Ti2VMoC4 (R3m)

The starting structure is that of HfTa2VC4 (R3m), with Ta replaced by equal parts of Ti and Mo and Hf replaced by Ti in one ordered arrangement.

We optimised the atoms and lattice with plane-wave r2SCAN in our DFT code, keeping the symmetry. For comparison we relaxed it with the hybrid HSE06 (our DFT code), PBEsol (our DFT code) and the machine-learned potential SevenNet-l3i5.

Computing times, on virtual CPUs of a shared AMD EPYC server
Method | k-points | One run
r2SCAN (our DFT code) | 15×15×15 | 2.2 min on 1 CPU
r2SCAN (VASP) | 15×15×15 | not given
PBEsol (our DFT code) | 15×15×15 | 80 s on 1 CPU
r2SCAN+SOC (our DFT code) | 15×15×15 | 3 min on 4 CPUs
HSE06 (our DFT code) | 12×12×12 | 57 s on 16 CPUs
SevenNet-l3i5 | n/a | under 1 s on 1 CPU
One run is the wall time to compute the 8-atom cell from scratch, at fixed geometry with those k-points, plus any analysis of its bands, orbitals and charges, which differs between methods.

The formation energy's elemental references include diamond-cubic C. HSE06 tends to make a metal's bands too wide and its moments too large, so a GGA is often nearer to measurement. The density of states is a broadened average over interpolated bands, and can be 20% or more from the value at the Fermi level itself.

Property | r2SCAN | HSE06 | PBEsol | SevenNet-l3i5
Formation energy (eV/atom) | −0.672 | −0.635 | −0.607 | −0.568
Volume per atom (Å³) | 9.85 | 9.65 | 9.64 | 9.95
Bulk modulus (GPa) | n/a | n/a | 305 | 272
Density of states at E_F (states/eV per atom) | 0.44 | 0.34 | 0.45 | n/a
Shear modulus (GPa) | n/a | n/a | 202 | 86
Debye temperature from elasticity (K) | n/a | n/a | 881 | 587
Highest phonon at Γ (cm⁻¹) | n/a | n/a | 726 | 738

It has no band gap in r2SCAN, and the states at the Fermi level are mainly V d and Mo d. It has none in HSE06 either.

At 0 K, SevenNet-l3i5 finds no imaginary vibration in a supercell of 32 atoms.

data_Ti2VMoC4
_symmetry_space_group_name_H-M 'R3m'
_symmetry_Int_Tables_number 160
_cell_length_a 3.027
_cell_length_b 3.027
_cell_length_c 29.794
_cell_angle_alpha 90
_cell_angle_beta 90
_cell_angle_gamma 120
loop_
_atom_site_label
_atom_site_fract_x
_atom_site_fract_y
_atom_site_fract_z
C1 0 0 0.3743
C2 0 0 0.1252
C3 0 0 0.623
C4 0 0 0.8779
Ti1 0 0 0.9986
Ti2 0 0 0.7495
V1 0 0 0.2502
Mo1 0 0 0.5013